CsZnSb (P-6m2)

This crystal was modelled from CsZnP (P-6m2) by replacing P by Sb.

r2SCAN: meta-GGA DFT (VASP), gave the structure
HSE06: hybrid DFT (VASP), relaxed for itself

Computing times, on virtual CPUs of a shared Intel Xeon server
Method | k-points | One run
r2SCAN (VASP) | 8×8×5 | 91 s on 1 CPU
rMGGAC (VASP) | 8×8×5 | 6.5 min on 1 CPU
LAK (VASP) | 8×8×5 | 3.6 min on 1 CPU
HSE06 (VASP) | 4×4×3 | 3.3 min on 1 CPU
One run is the wall time to compute the 3-atom cell from scratch, at fixed geometry with those k-points, plus any analysis of its bands, orbitals and charges, which differs between methods. Semilocal runs correct the energies, forces and stresses of HSE06 (VASP) for a coarse k-mesh, and a single run's time leaves them out.

Spin-orbit coupling is left out of the properties listed below, though the crystal holds Sb. For the thermal conductivity, force constants were fitted to randomly displaced supercells, with k-meshes of their own, for the phonons' Boltzmann equation with three-phonon, four-phonon and isotope scattering. The crystal is perfect, ordered and at its 0 K volume, and conduction and scattering by electrons are left out. With r2SCAN or PBEsol, half of about 90 measured crystals came within a fifth and nine in ten within a factor of 2, not counting the softest and most anharmonic, for which no value is given. Where no program gave Born charges under r2SCAN, PBEsol's were used, which in eleven tests changed a value by up to 4%. A learned potential lacks long-range dipole forces, and is typically 10 to 25% from DFT. The HSE06 k-mesh is coarse, which can put its gap about 0.05 eV off.

data_CsZnSb
_symmetry_space_group_name_H-M 'P-6m2'
_symmetry_Int_Tables_number 187
_cell_length_a 4.565
_cell_length_b 4.565
_cell_length_c 6.075
_cell_angle_alpha 90
_cell_angle_beta 90
_cell_angle_gamma 120
loop_
_atom_site_label
_atom_site_fract_x
_atom_site_fract_y
_atom_site_fract_z
Sb1 0.6667 0.3333 0.5
Zn1 0.3333 0.6667 0.5
Cs1 0 0 0

Property | r2SCAN | HSE06
Band gap (eV) | 0.78 | 1.06
Formation energy (eV/atom) | −0.511 | −0.471
Volume per atom (Å³) | 36.54 | 36.96
Mean lattice thermal conductivity at 300 K (W/(m K)) | 2.38 | n/a

In r2SCAN the gap is indirect; the valence edge is mainly Sb p; the conduction edge is mainly Zn s and Sb s. PBEsol+D3(BJ)+SOC in the program GPAW disagrees on the band gap, giving 0.12 eV. All-electron LDA in the program FLEUR disagrees on the band gap, giving 0.20 eV. Hartree-Fock in the program VASP has no result, as it failed a test of convergence.

A sample of this composition has been made, with a cell that fits P63/mmc (Owens-Baird et al., 2020).

At 0 K, PBEsol in the program VASP finds no imaginary vibration at the zone centre.